SrZnTeO5 (C2/c)

SrZnTeO5 was modelled from CaZnTeO5 (C2/c) by replacing Ca by Sr.

How was it computed?
Structure relaxed by HSE06 in our DFT code. Also run on that structure: G0W0@HSE06 (VASP). Relaxed separately: r2SCAN (our DFT code).

Computing times, on virtual CPUs of a shared AMD EPYC server
Method | k-points | One run
HSE06 (our DFT code) | 4×4×3 | 75 s on 2 CPUs
r2SCAN (our DFT code) | 5×5×4 | 95 s on 1 CPU
mBJ (VASP) | 5×5×4 | not given
G0W0@HSE06 (VASP) | 2×2×2 | not given
evGW@r2SCAN (VASP) | 2×2×2 | not given
G0W0+BSE (VASP) | 5×5×4 | not given
One run is the wall time to compute the 16-atom cell from scratch, at fixed geometry with those k-points, plus any analysis of its bands, orbitals and charges, which differs between methods. Semilocal runs correct the energies, forces and stresses of HSE06 (our DFT code) for a coarse k-mesh, and a single run's time leaves them out. The time of a method with +BSE in its name includes its semilocal bands and screening, but not the run whose gap it borrows.

The G0W0@HSE06 gap is rough, as its basis and k-mesh aren't fully converged. Spin-orbit coupling is left out of the properties listed below, though the crystal holds Te.

Where are the atoms?
data_SrZnTeO5
_symmetry_space_group_name_H-M 'C2/c'
_symmetry_Int_Tables_number 15
_cell_length_a 6.873
_cell_length_b 9.398
_cell_length_c 7.452
_cell_angle_alpha 90
_cell_angle_beta 114.49
_cell_angle_gamma 90
loop_
_atom_site_label
_atom_site_fract_x
_atom_site_fract_y
_atom_site_fract_z
O1 0 0.0621 0.75
O2 0.0913 0.1902 0.0847
O3 0.291 0.0514 0.5859
Sr1 0 0.6686 0.25
Zn1 0 0.3076 0.25
Te1 0 0 0

What does the calculation predict?
Band gap (eV): HSE06 gives 3.69, G0W0@HSE06 gives 4.80, r2SCAN gives 2.50
Formation energy (eV/atom): HSE06 gives −1.763, r2SCAN gives −1.903
Volume per atom (Å³): HSE06 gives 13.69, r2SCAN gives 13.57
Harmonic-mean electron mass (m_e): r2SCAN gives 0.359

In HSE06 the gap is direct. evGW@r2SCAN tends to overestimate gaps. The self-consistent evGW@r2SCAN in the program VASP gives a band gap of 5.00 eV. Excitons were added by the Bethe-Salpeter equation (G0W0+BSE, in VASP), on r2SCAN bands moved rigidly to the gap of G0W0@HSE06. The equation's k-mesh and limited bands can put its refractive index 5% off, or 10% near the absorption edge. Too narrow a borrowed gap puts the excitons too low by as much, and an index too high. In G0W0+BSE, the mean refractive index at 589 nm is 1.83.

What is known of its stability?
At 0 K, HSE06 finds no imaginary vibration at the zone centre, though PBEsol in our DFT code finds it unstable against strain.